Relaxed structures: Bi2Sb4Se3Te6

Biaxial strain was applied to a sheet of Bi2Sb4Se3Te6 in its plane. Positive strain is tensile. Only the atoms relaxed in the strained cells.

A sheet of Bi2Sb4Se3Te6, +1% biaxial strain in its plane, relaxed in PBE (GPAW):
15
Lattice="4.2977 0 0 -2.1488 11.194 0 0 0 20.1478" pbc="T T F"
Te 2.149 2.386 6.492
Te 0 6.317 6.538
Te 2.149 9.95 6.574
Bi 0 3.72 8.244
Sb 2.149 7.501 8.272
Sb 0 11.184 8.271
Se 0 1.237 10.064
Se 2.149 4.982 10.084
Se 0 8.706 10.074
Bi 2.149 2.499 11.904
Sb 0 6.229 11.877
Sb 2.149 9.912 11.876
Te 2.149 7.463 13.574
Te 0 11.096 13.61
Te 0 3.833 13.655

A sheet of Bi2Sb4Se3Te6, +2% biaxial strain in its plane, relaxed in PBE (GPAW):
15
Lattice="4.3402 0 0 -2.1701 11.3048 0 0 0 20.1478" pbc="T T F"
Te 2.17 2.404 6.528
Te 0 6.383 6.572
Te 2.17 10.05 6.612
Bi 0 3.754 8.26
Sb 2.17 7.577 8.288
Sb 0 11.295 8.294
Se 0 1.257 10.066
Se 2.17 5.024 10.082
Se 0 8.793 10.074
Bi 2.17 2.527 11.888
Sb 0 6.29 11.854
Sb 2.17 10.008 11.859
Te 2.17 7.535 13.536
Te 0 3.876 13.62
Te 0 11.203 13.576

A sheet of Bi2Sb4Se3Te6, +4% biaxial strain in its plane, relaxed in PBE (GPAW):
15
Lattice="4.4253 0 0 -2.2127 11.5265 0 0 0 20.1478" pbc="T T F"
Te 2.213 2.431 6.595
Te 0 6.522 6.641
Te 2.213 10.254 6.695
Bi 0 3.814 8.287
Sb 2.213 7.736 8.32
Sb 0 11.52 8.344
Se 0 1.312 10.072
Se 2.213 5.092 10.076
Se 0 8.965 10.074
Sb 0 6.41 11.803
Sb 2.213 10.194 11.828
Bi 2.213 2.59 11.86
Te 2.213 7.676 13.453
Te 0 11.408 13.506
Te 0 3.973 13.553
